Relaxed structures: ZrTe5

Sheets with different numbers of (010) layers were taken from layered ZrTe5, stacked as in the bulk. Each sheet stands free in vacuum, and its atoms and in-plane lattice relaxed.

ZrTe5 (Cmcm), relaxed in PBE+D3(BJ) (GPAW):
{"group": "Cmcm", "cell": {"a": 3.964, "b": 14.275, "c": 13.512}, "sites": [["Te", "4c", 0, 0.3399, 0.25], ["Te", "8f", 0, 0.067, 0.1469], ["Te", "8f", 0, 0.2074, 0.565], ["Zr", "4c", 0, 0.3167, 0.75]]}

A sheet of ZrTe5 (Cmcm), 1 layer, relaxed in PBE+D3(BJ) (GPAW):
12
Lattice="3.9894 0 0 0 13.5554 0 0 0 18.2321" pbc="T T F"
Te 0 2.002 6.485
Te 0 4.776 6.485
Te 1.995 10.167 7.846
Zr 1.995 3.389 8.152
Te 0 7.666 8.518
Te 0 12.667 8.518
Te 1.995 0.888 9.714
Te 1.995 5.889 9.714
Zr 0 10.167 10.081
Te 0 3.389 10.386
Te 1.995 8.78 11.747
Te 1.995 11.553 11.747

A sheet of ZrTe5 (Cmcm), 2 layers, relaxed in PBE+D3(BJ) (GPAW):
24
Lattice="3.9735 0 0 0 13.5204 0 0 0 25.3874" pbc="T T F"
Te 0 1.989 6.481
Te 0 4.771 6.481
Te 1.987 10.14 7.844
Zr 1.987 3.38 8.141
Te 0 7.649 8.515
Te 0 12.631 8.515
Te 1.987 0.885 9.715
Te 1.987 5.876 9.715
Zr 0 10.14 10.09
Te 0 3.38 10.382
Te 1.987 8.743 11.744
Te 1.987 11.538 11.744
Te 1.987 1.983 13.644
Te 1.987 4.777 13.644
Te 0 10.14 15.005
Zr 0 3.38 15.297
Te 1.987 7.645 15.672
Te 1.987 12.636 15.672
Te 0 0.889 16.873
Te 0 5.871 16.873
Zr 1.987 10.14 17.246
Te 1.987 3.38 17.543
Te 0 8.749 18.906
Te 0 11.531 18.906
